Relaxed structures: NiCu2Zn

Hydrostatic pressure was applied to NiCu2Zn. The atoms and the lattice relaxed at each pressure.

NiCu2Zn (P4/mmm), at 4 GPa, relaxed in PBE (VASP):
{"group": "P4/mmm", "cell": {"a": 3.575, "c": 3.675}, "sites": [["Cu", "2e", 0, 0.5, 0.5], ["Ni", "1a", 0, 0, 0], ["Zn", "1c", 0.5, 0.5, 0]]}

NiCu2Zn (P4/mmm), at 8 GPa, relaxed in PBE (VASP):
{"group": "P4/mmm", "cell": {"a": 3.547, "c": 3.647}, "sites": [["Cu", "2e", 0, 0.5, 0.5], ["Ni", "1a", 0, 0, 0], ["Zn", "1c", 0.5, 0.5, 0]]}

NiCu2Zn (P4/mmm), at 12 GPa, relaxed in PBE (VASP):
{"group": "P4/mmm", "cell": {"a": 3.522, "c": 3.622}, "sites": [["Cu", "2e", 0, 0.5, 0.5], ["Ni", "1a", 0, 0, 0], ["Zn", "1c", 0.5, 0.5, 0]]}
